Relaxed structures: GeSi2

In GeSi2, every Ge atom was replaced by C or Sn. Each began in the structure of GeSi2, and the atoms and the lattice relaxed within its symmetry.

GeSi2 (Imm2), relaxed in PBEsol (VASP):
{"group": "Imm2", "cell": {"a": 3.892, "b": 11.674, "c": 5.503}, "sites": [["Ge", "4d", 0, 0.3337, 0.5], ["Si", "2a", 0, 0, 0.4999], ["Si", "2b", 0, 0.5, 0.7566], ["Si", "4d", 0, 0.1644, 0.7468]]}

GeSi2 (Imm2), relaxed in LDA (GPAW):
{"group": "Imm2", "cell": {"a": 3.873, "b": 11.615, "c": 5.476}, "sites": [["Ge", "4d", 0, 0.1663, 0.5], ["Si", "2a", 0, 0, 0.7569], ["Si", "2b", 0, 0.5, 0.4999], ["Si", "4d", 0, 0.3357, 0.7466]]}

CSi2 (Imm2), relaxed in PBEsol (VASP):
{"group": "Imm2", "cell": {"a": 3.188, "b": 10.09, "c": 4.788}, "sites": [["C", "4d", 0, 0.1741, 0.5037], ["Si", "2a", 0, 0, 0.6689], ["Si", "2b", 0, 0.5, 0.512], ["Si", "4d", 0, 0.3103, 0.7809]]}

SnSi2 (Imm2), relaxed in PBEsol (VASP):
{"group": "Imm2", "cell": {"a": 4.094, "b": 12.289, "c": 5.814}, "sites": [["Si", "2a", 0, 0, 0.4996], ["Si", "2b", 0, 0.5, 0.2187], ["Si", "4d", 0, 0.156, 0.2662], ["Sn", "4d", 0, 0.3357, 0.4996]]}

SnSi2 (Imm2), relaxed in LDA (GPAW):
{"group": "Imm2", "cell": {"a": 4.064, "b": 12.194, "c": 5.768}, "sites": [["Si", "2a", 0, 0, 0.4997], ["Si", "2b", 0, 0.5, 0.2195], ["Si", "4d", 0, 0.1563, 0.2658], ["Sn", "4d", 0, 0.3357, 0.4996]]}

SnSi2 (Imm2), held on the lattice of GeSi2, relaxed in PBEsol (VASP):
{"group": "Imm2", "cell": {"a": 3.895, "b": 11.673, "c": 5.501}, "sites": [["Si", "2a", 0, 0, 0.4963], ["Si", "2b", 0, 0.5, 0.7831], ["Si", "4d", 0, 0.1555, 0.7331], ["Sn", "4d", 0, 0.3358, 0.5021]]}
